Relaxed structures: Ta3NbV2N6

In Ta3NbV2N6, every Nb atom was replaced by Ti or Ru. Each began in the structure of Ta3NbV2N6, and the atoms and the lattice relaxed within its symmetry.

Ta3NbV2N6 (P-6), relaxed in r2SCAN (our DFT code):
{"group": "P-6", "cell": {"a": 5.107, "c": 5.671}, "sites": [["N", "6l", 0.0652, 0.3415, 0.2513], ["Nb", "1a", 0, 0, 0], ["Ta", "1b", 0, 0, 0.5], ["Ta", "2i", "2/3", "1/3", 0.251], ["V", "1c", "1/3", "2/3", 0], ["V", "1d", "1/3", "2/3", 0.5]]}

Ta3NbV2N6 (P-6), relaxed in PBEsol (our DFT code):
{"group": "P-6", "cell": {"a": 5.081, "c": 5.631}, "sites": [["N", "6l", 0.068, 0.3432, 0.2509], ["Nb", "1a", 0, 0, 0], ["Ta", "1b", 0, 0, 0.5], ["Ta", "2i", "2/3", "1/3", 0.2508], ["V", "1c", "1/3", "2/3", 0], ["V", "1d", "1/3", "2/3", 0.5]]}

Ta3NbV2N6 (P-6), relaxed in LDA (Quantum ESPRESSO):
{"group": "P-6", "cell": {"a": 5.05, "c": 5.588}, "sites": [["N", "6l", 0.069, 0.3439, 0.2509], ["Nb", "1a", 0, 0, 0], ["Ta", "1b", 0, 0, 0.5], ["Ta", "2i", "2/3", "1/3", 0.2507], ["V", "1c", "1/3", "2/3", 0], ["V", "1d", "1/3", "2/3", 0.5]]}

Ta3NbV2N6 (P-6), relaxed in SCAN+rVV10 (VASP):
{"group": "P-6", "cell": {"a": 5.096, "c": 5.649}, "sites": [["N", "6l", 0.0653, 0.3417, 0.2514], ["Nb", "1a", 0, 0, 0], ["Ta", "1b", 0, 0, 0.5], ["Ta", "2i", "2/3", "1/3", 0.251], ["V", "1c", "1/3", "2/3", 0], ["V", "1d", "1/3", "2/3", 0.5]]}

Ta3NbV2N6 (P-6), relaxed in r2SCAN+SOC (our DFT code):
{"group": "P-6", "cell": {"a": 5.106, "c": 5.67}, "sites": [["N", "6l", 0.0651, 0.3415, 0.2514], ["Nb", "1a", 0, 0, 0], ["Ta", "1b", 0, 0, 0.5], ["Ta", "2i", "2/3", "1/3", 0.251], ["V", "1c", "1/3", "2/3", 0], ["V", "1d", "1/3", "2/3", 0.5]]}

Ta3NbV2N6 (P-6), relaxed in HSE06 (our DFT code):
{"group": "P-6", "cell": {"a": 5.076, "c": 5.648}, "sites": [["N", "6l", 0.0666, 0.3419, 0.2507], ["Nb", "1a", 0, 0, 0], ["Ta", "1b", 0, 0, 0.5], ["Ta", "2i", "2/3", "1/3", 0.2509], ["V", "1c", "1/3", "2/3", 0], ["V", "1d", "1/3", "2/3", 0.5]]}

Ta3TiV2N6 (P-6), relaxed in PBEsol (our DFT code):
{"group": "P-6", "cell": {"a": 5.056, "c": 5.564}, "sites": [["N", "6l", 0.0681, 0.3415, 0.2482], ["Ta", "1b", 0, 0, 0.5], ["Ta", "2i", "2/3", "1/3", 0.2496], ["Ti", "1a", 0, 0, 0], ["V", "1c", "1/3", "2/3", 0], ["V", "1d", "1/3", "2/3", 0.5]]}

Ta3TiV2N6 (P-6), relaxed in LDA (Quantum ESPRESSO):
{"group": "P-6", "cell": {"a": 5.023, "c": 5.519}, "sites": [["N", "6l", 0.0693, 0.3421, 0.248], ["Ta", "1b", 0, 0, 0.5], ["Ta", "2i", "2/3", "1/3", 0.2494], ["Ti", "1a", 0, 0, 0], ["V", "1c", "1/3", "2/3", 0], ["V", "1d", "1/3", "2/3", 0.5]]}

Ta3TiV2N6 (P-6), relaxed in SCAN+rVV10 (VASP):
{"group": "P-6", "cell": {"a": 5.071, "c": 5.581}, "sites": [["N", "6l", 0.0657, 0.3404, 0.2488], ["Ta", "1b", 0, 0, 0.5], ["Ta", "2i", "2/3", "1/3", 0.2496], ["Ti", "1a", 0, 0, 0], ["V", "1c", "1/3", "2/3", 0], ["V", "1d", "1/3", "2/3", 0.5]]}

Ta3TiV2N6 (P-6), relaxed in r2SCAN+SOC (our DFT code):
{"group": "P-6", "cell": {"a": 5.081, "c": 5.601}, "sites": [["N", "6l", 0.0654, 0.3401, 0.2487], ["Ta", "1b", 0, 0, 0.5], ["Ta", "2i", "2/3", "1/3", 0.2497], ["Ti", "1a", 0, 0, 0], ["V", "1c", "1/3", "2/3", 0], ["V", "1d", "1/3", "2/3", 0.5]]}

Ta3TiV2N6 (P-6), relaxed in HSE06 (our DFT code):
{"group": "P-6", "cell": {"a": 5.053, "c": 5.578}, "sites": [["N", "6l", 0.0669, 0.3409, 0.2481], ["Ta", "1b", 0, 0, 0.5], ["Ta", "2i", "2/3", "1/3", 0.2495], ["Ti", "1a", 0, 0, 0], ["V", "1c", "1/3", "2/3", 0], ["V", "1d", "1/3", "2/3", 0.5]]}

Ta3RuV2N6 (P-6), unstable to distortion according to a learned potential, relaxed in PBEsol (our DFT code):
{"group": "P-6", "cell": {"a": 5.082, "c": 5.566}, "sites": [["N", "6l", 0.0676, 0.3455, 0.2501], ["Ru", "1a", 0, 0, 0], ["Ta", "1b", 0, 0, 0.5], ["Ta", "2i", "2/3", "1/3", 0.2517], ["V", "1c", "1/3", "2/3", 0], ["V", "1d", "1/3", "2/3", 0.5]]}

Ta3RuV2N6 (P-6), unstable to distortion according to a learned potential, relaxed in LDA (Quantum ESPRESSO):
{"group": "P-6", "cell": {"a": 5.049, "c": 5.522}, "sites": [["N", "6l", 0.0686, 0.3457, 0.2496], ["Ru", "1a", 0, 0, 0], ["Ta", "1b", 0, 0, 0.5], ["Ta", "2i", "2/3", "1/3", 0.2515], ["V", "1c", "1/3", "2/3", 0], ["V", "1d", "1/3", "2/3", 0.5]]}

Ta3RuV2N6 (P-6), unstable to distortion according to a learned potential, relaxed in HSE06 (our DFT code):
{"group": "P-6", "cell": {"a": 5.081, "c": 5.57}, "sites": [["N", "6l", 0.0669, 0.3449, 0.248], ["Ru", "1a", 0, 0, 0], ["Ta", "1b", 0, 0, 0.5], ["Ta", "2i", "2/3", "1/3", 0.253], ["V", "1c", "1/3", "2/3", 0], ["V", "1d", "1/3", "2/3", 0.5]]}
